Relaxed structures: GaS

In strained GaS, one Ga atom in 16 was replaced by Zn or Ge. All runs used one cell of 32 atoms, in which the atoms and the lattice normal to the strained plane relaxed.

Zn substituting for Ga in GaS (P63/mmc), under +0.8% of biaxial strain in the (0001) plane, 1 in 16, spin-polarized, relaxed in PBE+D3(BJ) (GPAW):
{"group": "P3m1", "cell": {"a": 7.235, "c": 15.185}, "sites": [["Ga", "1a", 0, 0, 0.1751], ["Ga", "1c", "2/3", "1/3", 0.6683], ["Ga", "1c", "2/3", "1/3", 0.8304], ["Ga", "3d", 0.0025, 0.5013, 0.1699], ["Ga", "3d", 0.005, 0.5025, 0.3318], ["Ga", "3d", 0.1667, 0.3334, 0.6681], ["Ga", "3d", 0.1667, 0.3334, 0.83], ["S", "1a", 0, 0, 0.5967], ["S", "1a", 0, 0, 0.9017], ["S", "1c", "2/3", "1/3", 0.0996], ["S", "1c", "2/3", "1/3", 0.3991], ["S", "3d", 0.0002, 0.5001, 0.902], ["S", "3d", 0.1658, 0.3316, 0.0982], ["S", "3d", 0.1674, 0.3347, 0.401], ["S", "3d", 0.5001, 0.0002, 0.5966], ["Zn", "1a", 0, 0, 0.3364]]}

Ge substituting for Ga in GaS (P63/mmc), under +0.8% of biaxial strain in the (0001) plane, 1 in 16, spin-polarized, relaxed in PBE+D3(BJ) (GPAW):
{"group": "P3m1", "cell": {"a": 7.235, "c": 15.468}, "sites": [["Ga", "1a", 0, 0, 0.169], ["Ga", "1c", "2/3", "1/3", 0.6708], ["Ga", "1c", "2/3", "1/3", 0.8295], ["Ga", "3d", 0.0001, 0.5, 0.3282], ["Ga", "3d", 0.0015, 0.5007, 0.1695], ["Ga", "3d", 0.1667, 0.3335, 0.8292], ["Ga", "3d", 0.1668, 0.3336, 0.6703], ["Ge", "1a", 0, 0, 0.3379], ["S", "1a", 0, 0, 0.5995], ["S", "1a", 0, 0, 0.8999], ["S", "1c", "2/3", "1/3", 0.0999], ["S", "1c", "2/3", "1/3", 0.3993], ["S", "3d", 0.0002, 0.5001, 0.9002], ["S", "3d", 0.1677, 0.3354, 0.0979], ["S", "3d", 0.1734, 0.3467, 0.4032], ["S", "3d", 0.5002, 0.0004, 0.5996]]}
